Relaxed structures: RuNiGe4

The amount of Ga in RuNiGe4 was varied, by putting it in place of one Ge atom in cells of 48 and 12 atoms. In each cell the atoms and the lattice relaxed.

RuNiGe4 (I4/mcm), relaxed in PBEsol (our DFT code):
{"group": "I4/mcm", "cell": {"a": 5.838, "c": 10.446}, "sites": [["Ge", "16l", 0.1536, 0.3464, 0.3727], ["Ni", "4c", 0, 0, 0], ["Ru", "4a", 0, 0, 0.25]]}

RuNiGe4 (I4/mcm), relaxed in vdW-DF2 (VASP):
{"group": "I4/mcm", "cell": {"a": 6.153, "c": 10.99}, "sites": [["Ge", "16l", 0.1531, 0.3469, 0.3723], ["Ni", "4c", 0, 0, 0], ["Ru", "4a", 0, 0, 0.25]]}

RuNiGe4 (I4/mcm), relaxed in LDA (VASP):
{"group": "I4/mcm", "cell": {"a": 5.812, "c": 10.409}, "sites": [["Ge", "16l", 0.1539, 0.3461, 0.373], ["Ni", "4c", 0, 0, 0], ["Ru", "4a", 0, 0, 0.25]]}

RuNiGe4 (I4/mcm), relaxed in HSE06 (our DFT code):
{"group": "I4/mcm", "cell": {"a": 5.858, "c": 10.409}, "sites": [["Ge", "16l", 0.1532, 0.3468, 0.371], ["Ni", "4c", 0, 0, 0], ["Ru", "4a", 0, 0, 0.25]]}

Ga substituting for Ge in RuNiGe4 (I4/mcm), 3.12% Ga, relaxed in r2SCAN (our DFT code):
48
Lattice="5.8692 -5.8692 0 5.8512 5.8512 -0.0024 -5.8623 0.0068 10.4965" pbc="T T T"
Ni 8.772 -2.961 -0.002
Ni 5.843 -0.031 -0.002
Ni 8.741 2.891 -0.003
Ni 5.825 5.807 -0.003
Ge 4.975 -3.829 1.329
Ga 6.783 -2.021 1.35
Ge 3.84 -0.901 1.327
Ge 9.672 -0.922 1.319
Ge 2.034 0.905 1.327
Ge 7.881 0.869 1.319
Ge 4.968 2.033 1.3
Ge 6.75 3.815 1.313
Ru 2.927 -2.933 2.623
Ru 0.002 -0.007 2.623
Ru 5.849 0.041 2.641
Ru 2.976 2.914 2.641
Ge 3.831 -4.973 3.906
Ge 4.975 -2.034 3.887
Ge 2.037 -0.898 3.925
Ge 7.889 -0.915 3.883
Ge 3.821 0.886 3.947
Ge 0.9 2.041 3.887
Ge 6.755 2.038 3.945
Ge 4.972 3.82 3.945
Ni 2.939 -2.935 5.245
Ni 0 0.004 5.245
Ni 5.861 -0.033 5.252
Ni 2.902 2.927 5.252
Ge 0.9 -3.822 6.595
Ge -0.887 -2.034 6.595
Ge 4.972 -2.046 6.565
Ge 2.035 -0.899 6.587
Ge -2.037 0.898 6.566
Ge 3.823 0.888 6.588
Ge 0.889 2.037 6.565
Ge 2.028 4.963 6.563
Ru 2.943 -2.937 7.869
Ru -0.003 0.008 7.869
Ru 5.864 -0.004 7.87
Ru 2.931 2.929 7.87
Ge -0.89 -3.824 9.179
Ge 0.907 -2.028 9.19
Ge -2.039 -0.893 9.171
Ge 3.82 -0.904 9.159
Ge -3.828 0.896 9.171
Ge 2.031 0.886 9.159
Ge -0.899 2.036 9.162
Ge 0.886 3.82 9.151

Ga substituting for Ge in RuNiGe4 (I4/mcm), 3.12% Ga, relaxed in PBEsol (our DFT code):
48
Lattice="5.8449 -5.8449 0 5.828 5.828 0.0002 -5.8363 0.0086 10.4574" pbc="T T T"
Ni 5.823 -0.005 0
Ni 2.917 2.9 0
Ni 8.721 2.889 0
Ni 5.811 5.799 0
Ge 4.951 -3.816 1.328
Ga 6.761 -2.006 1.337
Ge 3.831 -0.902 1.33
Ge 9.643 -0.919 1.325
Ge 2.021 0.908 1.33
Ge 7.848 0.875 1.325
Ge 4.943 2.021 1.314
Ge 6.73 3.807 1.321
Ru 2.916 -2.922 2.613
Ru 0 -0.007 2.613
Ru 5.828 0.031 2.631
Ru 2.954 2.906 2.631
Ge 3.822 -4.946 3.89
Ge 4.949 -2.022 3.874
Ge 2.024 -0.898 3.899
Ge 7.853 -0.915 3.872
Ge 3.813 0.891 3.919
Ge 0.9 2.026 3.874
Ge 6.733 2.023 3.92
Ge 4.945 3.811 3.92
Ni 2.927 -2.917 5.226
Ni 0.006 0.005 5.226
Ni 5.835 -0.025 5.234
Ni 2.898 2.913 5.234
Ge 2.013 4.936 6.549
Ge 0.9 -3.813 6.572
Ge -0.891 -2.022 6.572
Ge 4.944 -2.031 6.551
Ge 2.02 -0.902 6.566
Ge -2.023 0.899 6.551
Ge 3.812 0.89 6.568
Ge 0.891 2.021 6.551
Ru 2.925 -2.926 7.841
Ru -0.004 0.003 7.841
Ru 5.837 -0.007 7.843
Ru 2.915 2.915 7.843
Ge -0.892 -3.815 9.135
Ge 0.909 -2.014 9.15
Ge -2.025 -0.895 9.131
Ge 3.812 -0.905 9.122
Ge -3.817 0.898 9.131
Ge 2.017 0.889 9.122
Ge -0.901 2.022 9.123
Ge 0.888 3.81 9.116

Ga substituting for Ge in RuNiGe4 (I4/mcm), 3.12% Ga, relaxed in HSE06 (our DFT code):
48
Lattice="5.8656 -5.8656 0 5.8478 5.8478 -0.0028 -5.8592 0.0063 10.4188" pbc="T T T"
Ni 8.717 2.885 -0.002
Ni 5.818 5.785 -0.002
Ge 4.96 -3.839 1.33
Ge 3.839 -0.904 1.335
Ge 9.671 -0.926 1.328
Ge 2.029 0.906 1.335
Ge 7.872 0.873 1.328
Ge 4.96 2.027 1.308
Ge 6.747 3.815 1.326
Ga 6.78 -2.019 1.352
Ru 2.928 -2.931 2.604
Ru 0.001 -0.005 2.604
Ru 5.845 0.041 2.623
Ru 2.974 2.913 2.623
Ge 4.972 -2.029 3.84
Ge 7.885 -0.913 3.84
Ge 0.903 2.039 3.84
Ge 3.832 -4.966 3.861
Ge 2.036 -0.897 3.871
Ge 3.824 0.891 3.898
Ge 6.755 2.035 3.895
Ge 4.968 3.822 3.895
Ni 2.937 -2.925 5.205
Ni 0.008 0.004 5.205
Ni 5.866 -0.025 5.213
Ni 2.907 2.933 5.213
Ge 4.969 -2.04 6.541
Ge -2.032 0.9 6.542
Ge 0.893 2.036 6.541
Ge 2.028 4.96 6.545
Ge 0.902 -3.82 6.572
Ge -0.887 -2.031 6.572
Ge 2.035 -0.898 6.561
Ge 3.824 0.891 6.561
Ru 2.944 -2.934 7.81
Ru -0.002 0.011 7.81
Ru 5.86 -0.003 7.812
Ru 2.93 2.927 7.812
Ge -0.894 -3.827 9.087
Ge 0.907 -2.025 9.086
Ge -2.036 -0.895 9.08
Ge 3.82 -0.907 9.069
Ge -3.828 0.896 9.08
Ge 2.026 0.887 9.069
Ge -0.9 2.033 9.074
Ge 0.886 3.818 9.058
Ni 2.896 -2.959 10.416
Ni -0.026 -0.037 10.416

Ga substituting for Ge in RuNiGe4 (I4/mcm), 12.5% Ga, relaxed in r2SCAN (our DFT code):
12
Lattice="5.8837 -0.0169 -0.0046 -0.0169 5.8837 -0.0046 -2.9543 2.9463 5.214" pbc="T T T"
Ni 2.831 2.856 -0.001
Ni 5.789 5.764 -0.005
Ge 2.038 0.9 1.324
Ge 4.983 2.033 1.285
Ga 0.917 3.868 1.346
Ge 3.833 4.971 1.319
Ru 2.995 2.952 2.618
Ru 0.002 5.946 2.618
Ge -0.886 3.858 3.867
Ge 2.025 4.976 3.869
Ge -2.056 6.795 3.908
Ge 0.891 7.948 3.863

Ga substituting for Ge in RuNiGe4 (I4/mcm), 12.5% Ga, relaxed in PBEsol (our DFT code):
12
Lattice="5.8574 -0.0177 -0.0016 -0.0177 5.8574 -0.0016 -2.939 2.9362 5.196" pbc="T T T"
Ni 2.833 2.843 0.001
Ni 5.763 5.753 0
Ge 2.025 0.901 1.329
Ge 4.959 2.022 1.294
Ga 0.919 3.857 1.339
Ge 3.821 4.944 1.327
Ru 2.975 2.937 2.609
Ru 0 5.912 2.609
Ge -0.89 3.842 3.855
Ge 2.012 4.95 3.854
Ge -2.04 6.773 3.889
Ge 0.887 7.905 3.854

Ga substituting for Ge in RuNiGe4 (I4/mcm), 12.5% Ga, relaxed in vdW-DF2 (VASP):
12
Lattice="6.22 0.0399 -0.0107 0.0399 6.22 -0.0107 -3.0996 3.0804 5.4273" pbc="T T T"
Ni 2.858 2.956 0.007
Ni 6.086 5.988 -0.004
Ge 5.298 2.208 1.333
Ge 2.172 0.988 1.406
Ga 1.029 4.119 1.422
Ge 4.118 5.301 1.395
Ru 3.237 3.2 2.724
Ru 0.11 6.327 2.724
Ge -0.881 4.096 3.972
Ge 2.215 5.305 4.024
Ge -2.094 7.176 4.032
Ge 1.046 8.429 3.961

Ga substituting for Ge in RuNiGe4 (I4/mcm), 12.5% Ga, relaxed in LDA (VASP):
12
Lattice="5.8332 -0.0109 -0.0027 -0.0109 5.8332 -0.0027 -2.9244 2.9197 5.1684" pbc="T T T"
Ni 2.808 2.831 0.002
Ni 5.742 5.719 -0.001
Ge 2.016 0.902 1.319
Ge 4.945 2.023 1.283
Ga 0.921 3.843 1.33
Ge 3.814 4.927 1.317
Ru 2.968 2.933 2.594
Ru 0.011 5.89 2.594
Ge -0.883 3.829 3.833
Ge 2.009 4.931 3.835
Ge 0.896 7.872 3.83
Ge -2.022 6.744 3.872

Ga substituting for Ge in RuNiGe4 (I4/mcm), 12.5% Ga, relaxed in HSE06 (our DFT code):
12
Lattice="5.8684 -0.027 -0.0025 -0.027 5.8684 -0.0025 -2.9499 2.9455 5.1952" pbc="T T T"
Ni 2.832 2.86 -0.001
Ni 5.781 5.753 -0.003
Ge 2.026 0.899 1.335
Ge 4.955 2.007 1.298
Ge 3.82 4.946 1.332
Ga 0.916 3.864 1.352
Ru 2.975 2.932 2.611
Ru -0.016 5.923 2.611
Ge -0.896 3.851 3.846
Ge 2.009 4.957 3.844
Ge 0.876 7.92 3.844
Ge -2.058 6.785 3.874
